Relaxed structures: WMoGeSi3

The amount of In in strained WMoGeSi3 was varied, by putting it in place of one Si atom (next to 1 Ge, 4 Mo, 4 Si and 1 W) in cells of 24 and 12 atoms. In each cell the atoms and the lattice normal to the strained plane relaxed.

WMoGeSi3 (P4mm), under +0.75% of biaxial strain in the (001) plane, relaxed in PBEsol (VASP):
{"group": "P4mm", "cell": {"a": 3.249, "c": 7.895}, "sites": [["Ge", "1b", 0.5, 0.5, 0.8369], ["Mo", "1a", 0, 0, 0.0058], ["Si", "1a", 0, 0, 0.333], ["Si", "1a", 0, 0, 0.6589], ["Si", "1b", 0.5, 0.5, 0.1678], ["W", "1b", 0.5, 0.5, 0.4975]]}

WMoGeSi3 (P4mm), under +0.75% of biaxial strain in the (001) plane, relaxed in TPSS (VASP):
{"group": "P4mm", "cell": {"a": 3.249, "c": 7.926}, "sites": [["Ge", "1b", 0.5, 0.5, 0.8364], ["Mo", "1a", 0, 0, 0.0064], ["Si", "1a", 0, 0, 0.333], ["Si", "1a", 0, 0, 0.6581], ["Si", "1b", 0.5, 0.5, 0.1689], ["W", "1b", 0.5, 0.5, 0.4973]]}

In substituting for Si (next to 1 Ge, 4 Mo, 4 Si and 1 W) in WMoGeSi3 (P4mm), under +0.75% of biaxial strain in the (001) plane, 8.33% In, relaxed in PBEsol (VASP):
{"group": "I4mm", "cell": {"a": 6.499, "c": 16.033}, "sites": [["Ge", "2a", 0, 0, 0.332], ["Ge", "2a", 0, 0, 0.8331], ["Ge", "4b", 0, 0.5, 0.3325], ["In", "2a", 0, 0, 0.1643], ["Mo", "8c", 0.2429, 0.2429, 0.75], ["Si", "2a", 0, 0, 0.6668], ["Si", "4b", 0, 0.5, 0.167], ["Si", "8c", 0.2451, 0.2451, 0.5817], ["Si", "8c", 0.2489, 0.2489, 0.9198], ["W", "2a", 0, 0, 0.4996], ["W", "2a", 0, 0, 0.9965], ["W", "4b", 0, 0.5, 0.0015]]}

In substituting for Si (next to 1 Ge, 4 Mo, 4 Si and 1 W) in WMoGeSi3 (P4mm), under +0.75% of biaxial strain in the (001) plane, 16.7% In, relaxed in PBEsol (VASP):
12
Lattice="-3.2494 -3.2494 0 -3.2494 3.2494 0 0 -3.2494 -8.177" pbc="T T T"
In -4.874 -1.625 -6.771
Si -1.625 -1.625 -6.843
Si -3.249 -3.249 -5.356
Si -3.249 0 -5.356
W -1.625 -1.625 -4.104
W -4.874 -1.625 -4.02
Si -3.249 -3.249 -2.765
Si -3.249 0 -2.765
Ge -4.874 -1.625 -1.357
Ge -1.625 -1.625 -1.381
Mo -3.249 -3.249 -0.084
Mo -3.249 0 -0.084

In substituting for Si (next to 1 Ge, 4 Mo, 4 Si and 1 W) in WMoGeSi3 (P4mm), under +0.75% of biaxial strain in the (001) plane, 16.7% In, relaxed in TPSS (VASP):
12
Lattice="-3.2494 -3.2494 0 -3.2494 3.2494 0 0 -3.2494 -8.2153" pbc="T T T"
Si -1.625 -1.625 -6.866
In -4.874 -1.625 -6.796
Si -3.249 -3.249 -5.378
Si -3.249 0 -5.378
W -1.625 -1.625 -4.124
W -4.874 -1.625 -4.04
Si -3.249 -3.249 -2.784
Si -3.249 0 -2.784
Ge -4.874 -1.625 -1.37
Ge -1.625 -1.625 -1.394
Mo -3.249 -3.249 -0.081
Mo -3.249 0 -0.081
